Relaxed structures: CdZn2Te3

In CdZn2Te3, a fraction x of the Zn atoms was replaced by Mg. Every composition used one cell of 12 atoms with 4 of these sites, and the atoms and the lattice relaxed.

CdZn2Te3 (Cm), relaxed in PBEsol:
{"group": "Cm", "cell": {"a": 7.607, "b": 13.154, "c": 4.372, "beta": 125.08}, "sites": [["Cd", "2a", 0.4973, 0.5, 0.4972], ["Te", "2a", 0.2758, 0, 0.2757], ["Te", "4b", 0.2381, 0.3256, 0.2381], ["Zn", "4b", 0.0004, 0.331, 0.5004]]}

Cd2MgZn3Te6 (P1), relaxed in PBEsol:
12
Lattice="2.2145 -6.6472 3.134 -2.2126 -6.6482 -3.1375 4.4282 -0.0022 -6.2723" pbc="T T T"
Zn 2.21 -8.904 -6.275
Zn 2.216 -4.444 -6.276
Te 2.211 -6.67 -4.855
Te 2.298 -2.322 -4.705
Te 2.21 -10.97 -4.617
Cd 0.009 -6.653 -3.13
Cd 4.421 -6.614 -3.121
Te -0.081 -8.957 -1.546
Te 0.005 -4.424 -1.445
Mg 2.221 -8.89 -0.009
Zn 2.213 -4.386 -0.003
Te 2.218 -6.552 1.463

CdMgZnTe3 (Cm), relaxed in PBEsol:
{"group": "Cm", "cell": {"a": 14.852, "b": 4.459, "c": 6.356, "beta": 115.3}, "sites": [["Cd", "2a", 0.4974, 0, 0.9953], ["Mg", "2a", 0.1692, 0, 0.6696], ["Te", "2a", 0.1738, 0.5, 0.9334], ["Te", "2a", 0.3321, 0, 0.5599], ["Te", "2a", 0.4943, 0.5, 0.2587], ["Zn", "2a", 0.3334, 0.5, 0.3331]]}

Cd2Mg3ZnTe6 (P1), relaxed in PBEsol:
12
Lattice="2.2633 -6.7799 3.1888 -2.2643 -6.781 -3.1904 4.5294 -0.0004 -6.3805" pbc="T T T"
Mg 2.268 -9.038 -6.382
Zn 2.26 -4.52 -6.372
Te 2.263 -6.685 -4.856
Te 2.263 -2.374 -4.825
Te 2.357 -11.287 -4.715
Cd 4.528 -6.788 -3.179
Cd 0.001 -6.732 -3.191
Te 0.001 -9.042 -1.603
Te -0.093 -4.501 -1.501
Mg 2.26 -9.086 -0.012
Mg 2.268 -4.518 -0.016
Te 2.265 -6.797 1.55

CdMg2Te3 (Imm2), relaxed in PBEsol:
{"group": "Imm2", "cell": {"a": 4.571, "b": 13.69, "c": 6.447}, "sites": [["Cd", "2b", 0, 0.5, 0.5006], ["Mg", "4d", 0, 0.1669, 0.4993], ["Te", "2a", 0, 0, 0.7466], ["Te", "4d", 0, 0.3321, 0.7521]]}

CdMg2Te3 (Imm2), relaxed in r2SCAN:
{"group": "Imm2", "cell": {"a": 4.599, "b": 13.777, "c": 6.488}, "sites": [["Cd", "2b", 0, 0.5, 0.501], ["Mg", "4d", 0, 0.1672, 0.4992], ["Te", "2a", 0, 0, 0.7438], ["Te", "4d", 0, 0.3313, 0.7534]]}
